Relaxed structures: Hf2Pt2GaBi

The Ga and Bi atoms of Hf2Pt2GaBi were arranged in different patterns on the sites that they share. All patterns used one cell of 24 atoms with 8 of these sites, and the atoms and the lattice relaxed.

Hf2Pt2GaBi (Fdd2), relaxed in r2SCAN (VASP):
{"group": "Fdd2", "cell": {"a": 8.938, "b": 8.947, "c": 12.576}, "sites": [["Bi", "8a", 0, 0, 0.7499], ["Ga", "8a", 0, 0, 0.2501], ["Hf", "8a", 0, 0, 0.0061], ["Hf", "8a", 0, 0, 0.4938], ["Pt", "16b", 0.0076, 0.2577, 0.625]]}

Hf2Pt2GaBi (Fdd2), relaxed in PBEsol (VASP):
{"group": "Fdd2", "cell": {"a": 8.892, "b": 8.902, "c": 12.504}, "sites": [["Bi", "8a", 0, 0, 0.75], ["Ga", "8a", 0, 0, 0.25], ["Hf", "8a", 0, 0, 0.0056], ["Hf", "8a", 0, 0, 0.4944], ["Pt", "16b", 0.0076, 0.2577, 0.625]]}

Hf2Pt2GaBi (Pmm2), relaxed in r2SCAN (VASP):
{"group": "Pmm2", "cell": {"a": 4.459, "b": 4.463, "c": 6.3}, "sites": [["Bi", "1a", 0, 0, 0.0001], ["Ga", "1d", 0.5, 0.5, 0.4998], ["Hf", "1a", 0, 0, 0.5], ["Hf", "1d", 0.5, 0.5, 0], ["Pt", "1b", 0, 0.5, 0.2614], ["Pt", "1c", 0.5, 0, 0.7387]]}

Hf2Pt2GaBi (Pmm2), relaxed in PBEsol (VASP):
{"group": "Pmm2", "cell": {"a": 4.435, "b": 4.441, "c": 6.267}, "sites": [["Bi", "1a", 0, 0, 0.0001], ["Ga", "1d", 0.5, 0.5, 0.5], ["Hf", "1a", 0, 0, 0.4999], ["Hf", "1d", 0.5, 0.5, 0], ["Pt", "1b", 0, 0.5, 0.2612], ["Pt", "1c", 0.5, 0, 0.7388]]}

Hf2Pt2GaBi (Cm), relaxed in r2SCAN (VASP):
{"group": "Cm", "cell": {"a": 7.674, "b": 4.436, "c": 7.828, "beta": 109.07}, "sites": [["Bi", "2a", 0.4976, 0, 0.493], ["Ga", "2a", 0.0013, 0, 0.0036], ["Hf", "2a", 0.243, 0.5, 0.229], ["Hf", "2a", 0.256, 0, 0.7681], ["Pt", "2a", 0.3711, 0, 0.1134], ["Pt", "2a", 0.381, 0.5, 0.6429]]}

Hf2Pt2GaBi (Cm), relaxed in PBEsol (VASP):
{"group": "Cm", "cell": {"a": 7.636, "b": 4.415, "c": 7.775, "beta": 109.1}, "sites": [["Bi", "2a", 0.4977, 0, 0.4932], ["Ga", "2a", 0.0013, 0, 0.0038], ["Hf", "2a", 0.2435, 0.5, 0.2305], ["Hf", "2a", 0.2557, 0, 0.767], ["Pt", "2a", 0.3713, 0, 0.1138], ["Pt", "2a", 0.3806, 0.5, 0.6418]]}

Hf2Pt2GaBi (Pmn21), relaxed in r2SCAN (VASP):
{"group": "Pmn2_1", "cell": {"a": 4.429, "b": 8.997, "c": 6.323}, "sites": [["Bi", "2a", 0, 0.1229, 0.9931], ["Ga", "2a", 0, 0.6199, 0.0043], ["Hf", "2a", 0, 0.1436, 0.4999], ["Hf", "2a", 0, 0.6119, 0.5], ["Pt", "2a", 0, 0.383, 0.7449], ["Pt", "2a", 0, 0.8602, 0.7579]]}

Hf2Pt2GaBi (Pmn21), relaxed in PBEsol (VASP):
{"group": "Pmn2_1", "cell": {"a": 4.407, "b": 8.94, "c": 6.292}, "sites": [["Bi", "2a", 0, 0.1234, 0.9936], ["Ga", "2a", 0, 0.6201, 0.004], ["Hf", "2a", 0, 0.1421, 0.5005], ["Hf", "2a", 0, 0.6127, 0.4995], ["Pt", "2a", 0, 0.3829, 0.7448], ["Pt", "2a", 0, 0.8611, 0.7577]]}
